Relaxed structures: Fe4Co3Pd

Shear strain was applied to Fe4Co3Pd between [001] and [110]. The strain is the decrease of the right angle between them, in hundredths of a radian. Only the atoms relaxed in the strained cells.

Fe4Co3Pd (Im-3m), +1.2% shear strain between [001] and [110], spin-polarized, relaxed in LDA (Quantum ESPRESSO):
{"group": "C2/m", "cell": {"a": 5.648, "b": 7.988, "c": 4.864, "beta": 124.81}, "sites": [["Co", "2b", 0, 0.5, 0], ["Co", "4f", 0.25, 0.25, 0.5], ["Fe", "2c", 0, 0, 0.5], ["Fe", "2d", 0, 0.5, 0.5], ["Fe", "4e", 0.25, 0.25, 0], ["Pd", "2a", 0, 0, 0]]}

Fe4Co3Pd (Im-3m), +2.4% shear strain between [001] and [110], spin-polarized, relaxed in LDA (Quantum ESPRESSO):
{"group": "C2/m", "cell": {"a": 5.649, "b": 7.988, "c": 4.836, "beta": 124.35}, "sites": [["Co", "2b", 0, 0.5, 0], ["Co", "4f", 0.25, 0.25, 0.5], ["Fe", "2c", 0, 0, 0.5], ["Fe", "2d", 0, 0.5, 0.5], ["Fe", "4e", 0.25, 0.25, 0], ["Pd", "2a", 0, 0, 0]]}

Fe4Co3Pd (Im-3m), +3.6% shear strain between [001] and [110], spin-polarized, relaxed in LDA (Quantum ESPRESSO):
{"group": "C2/m", "cell": {"a": 5.649, "b": 7.988, "c": 4.809, "beta": 123.88}, "sites": [["Co", "2b", 0, 0.5, 0], ["Co", "4f", 0.25, 0.25, 0.5], ["Fe", "2c", 0, 0, 0.5], ["Fe", "2d", 0, 0.5, 0.5], ["Fe", "4e", 0.25, 0.25, 0], ["Pd", "2a", 0, 0, 0]]}
